Relaxed structures: SnGe3O8

In SnGe3O8, every Ge atom was replaced by Si or Hf. Each began in the structure of SnGe3O8, and the atoms and the lattice relaxed within its symmetry.

SnGe3O8 (Immm), relaxed in r2SCAN (our DFT code):
{"group": "Immm", "cell": {"a": 5.915, "b": 6.321, "c": 6.423}, "sites": [["Ge", "2c", 0, 0, 0.5], ["Ge", "4e", 0.2473, 0.5, 0.5], ["O", "4i", 0, 0, 0.1893], ["O", "4j", 0, 0.5, 0.3144], ["O", "8n", 0.2333, 0.1998, 0.5], ["Sn", "2d", 0, 0.5, 0]]}

SnGe3O8 (Immm), relaxed in MS-PBEl (VASP):
{"group": "Immm", "cell": {"a": 5.938, "b": 6.4, "c": 6.506}, "sites": [["Ge", "2c", 0, 0, 0.5], ["Ge", "4e", 0.2474, 0.5, 0.5], ["O", "4i", 0, 0, 0.1879], ["O", "4j", 0, 0.5, 0.3153], ["O", "8n", 0.2327, 0.1987, 0.5], ["Sn", "2d", 0, 0.5, 0]]}

SnSi3O8 (Immm), relaxed in r2SCAN (our DFT code):
{"group": "Immm", "cell": {"a": 5.635, "b": 6.039, "c": 6.246}, "sites": [["O", "4i", 0, 0, 0.1852], ["O", "4j", 0, 0.5, 0.3197], ["O", "8n", 0.2225, 0.203, 0.5], ["Si", "2c", 0, 0, 0.5], ["Si", "4e", 0.2447, 0.5, 0.5], ["Sn", "2d", 0, 0.5, 0]]}

SnHf3O8 (Immm), relaxed in r2SCAN (our DFT code):
{"group": "Immm", "cell": {"a": 6.434, "b": 6.803, "c": 6.837}, "sites": [["Hf", "2d", 0, 0.5, 0], ["Hf", "4e", 0.2486, 0, 0], ["O", "4g", 0, 0.1949, 0], ["O", "4h", 0, 0.3041, 0.5], ["O", "8m", 0.2478, 0, 0.3053], ["Sn", "2c", 0, 0, 0.5]]}

SnHf3O8 (Immm), relaxed in PBEsol (our DFT code):
{"group": "Immm", "cell": {"a": 6.422, "b": 6.798, "c": 6.835}, "sites": [["Hf", "2d", 0, 0.5, 0], ["Hf", "4e", 0.2484, 0, 0], ["O", "4g", 0, 0.1948, 0], ["O", "4h", 0, 0.3048, 0.5], ["O", "8m", 0.2488, 0, 0.3048], ["Sn", "2c", 0, 0, 0.5]]}

SnHf3O8 (Immm), relaxed in MS-PBEl (VASP):
{"group": "Immm", "cell": {"a": 6.428, "b": 6.823, "c": 6.862}, "sites": [["Hf", "2d", 0, 0.5, 0], ["Hf", "4e", 0.2484, 0, 0], ["O", "4g", 0, 0.1946, 0], ["O", "4h", 0, 0.3056, 0.5], ["O", "8m", 0.2498, 0, 0.3046], ["Sn", "2c", 0, 0, 0.5]]}

SnSi3O8 (Immm), held on the lattice of SnGe3O8, relaxed in r2SCAN (our DFT code):
{"group": "Immm", "cell": {"a": 5.915, "b": 6.322, "c": 6.424}, "sites": [["O", "4i", 0, 0, 0.1818], ["O", "4j", 0, 0.5, 0.3227], ["O", "8n", 0.223, 0.1983, 0.5], ["Si", "2c", 0, 0, 0.5], ["Si", "4e", 0.2434, 0.5, 0.5], ["Sn", "2d", 0, 0.5, 0]]}

SnSi3O8 (Immm), held on the lattice of SnGe3O8, relaxed in PBEsol (our DFT code):
{"group": "Immm", "cell": {"a": 5.941, "b": 6.346, "c": 6.443}, "sites": [["O", "4i", 0, 0, 0.1816], ["O", "4j", 0, 0.5, 0.3231], ["O", "8n", 0.2228, 0.1981, 0.5], ["Si", "2c", 0, 0, 0.5], ["Si", "4e", 0.2439, 0.5, 0.5], ["Sn", "2d", 0, 0.5, 0]]}
